Tetragonal CdSnCuO3 from first principles

This crystal was modelled from CdSnZnO3 (P4mm; itself made from SnO by substitution) by replacing Zn by Cu.

Method
VASP relaxed the cell in PBE+D3(BJ), with PBE PAW potentials (O, Cu, Cd, Sn_d), a 520 eV cutoff, Gaussian smearing of 0.1 eV.

Computing times, on virtual CPUs of a shared server
Method | k-points | One run
PBE+D3(BJ) (VASP) | 9×9×3 | 3.2 min on 1 CPU
r2SCAN (VASP) | 9×9×3 | 5.8 min on 2 CPUs
One run is the wall time to compute the 12-atom cell from scratch, at fixed geometry with those k-points, plus any analysis of its bands, orbitals and charges, which differs between methods.

A machine-learned potential finds that this structure, once disturbed, distorts and gains at least 24 meV per atom. The density of states is a broadened average over interpolated bands, and can be 20% or more from the value at the Fermi level itself. The orbitals' densities at the program's own Fermi level add up to more than the PBE+D3(BJ) density of states. Two such values in three are over 10% too low, and some by half.

Properties
Method | Formation energy (eV/atom) | Volume per atom (Å³) | Density of states within 0.4 eV of E_F (states/eV per atom)
PBE+D3(BJ) | −0.876 | 13.68 | 0.25

It has no band gap in PBE+D3(BJ), and the states at the Fermi level are mainly O p and Cu d.

Structure
The crystal is tetragonal (P4mm). Its primitive cell in extended XYZ format, in Å:
12
Lattice="3.888 0 0 0 3.888 0 0 0 10.8622" pbc="T T T"
O 1.944 0 10.223
O 0 1.944 10.223
O 1.944 0 3.881
O 0 1.944 3.881
O 1.944 0 6.991
O 0 1.944 6.991
Cu 1.944 1.944 6.861
Cu 1.944 1.944 9.945
Cd 0 0 5.121
Cd 0 0 8.274
Sn 0 0 0.679
Sn 1.944 1.944 2.964